Monoclinic Ti3MoSi4 from first principles

The starting structure is that of TiSi (Pnma), with 1/4 of the Ti replaced by Mo in one ordered arrangement.

Method
PBE: plane-wave DFT (VASP), gave the structure
PET-OMat-S: machine-learned potential, relaxed for itself

Computing times, on virtual CPUs of a shared server
Method | k-points | One run
PBE (VASP) | 8×10×6 | 2.8 min on 2 CPUs
SCAN (VASP) | 8×10×6 | 10 min on 2 CPUs
PET-OMat-S | n/a | under 1 s on 1 CPU
One run is the wall time to compute the 8-atom cell from scratch, at fixed geometry with those k-points, plus any analysis of its bands, orbitals and charges, which differs between methods.

The density of states is a broadened average over interpolated bands, and can be 20% or more from the value at the Fermi level itself.

Structure
The crystal is monoclinic, Pm (No. 6), with a = 4.975 Å, b = 3.669 Å, c = 6.434 Å, β = 90.6°. Its sites are Si 1b (0.857, 1/2, 0.544), 1a (0.146, 0, 0.454), 1a (0.355, 0, 0.957), 1b (0.645, 1/2, 0.044); Ti 1b (0.368, 1/2, 0.678), 1a (0.872, 0, 0.825), 1b (0.130, 1/2, 0.175); Mo 1a (0.627, 0, 0.324).

Properties
Property | Method and value
Formation energy (eV/atom) | PBE gives −0.638, PET-OMat-S gives −0.645
Volume per atom (Å³) | PBE gives 14.68, PET-OMat-S gives 14.65
Bulk modulus (GPa) | PET-OMat-S gives 159
Density of states at E_F (states/eV per atom) | PBE gives 0.61

It has no band gap in PBE, and the states at the Fermi level are mainly Ti d and Mo d.

Stability
At 0 K, PET-OMat-S finds no imaginary vibration in a supercell of 64 atoms.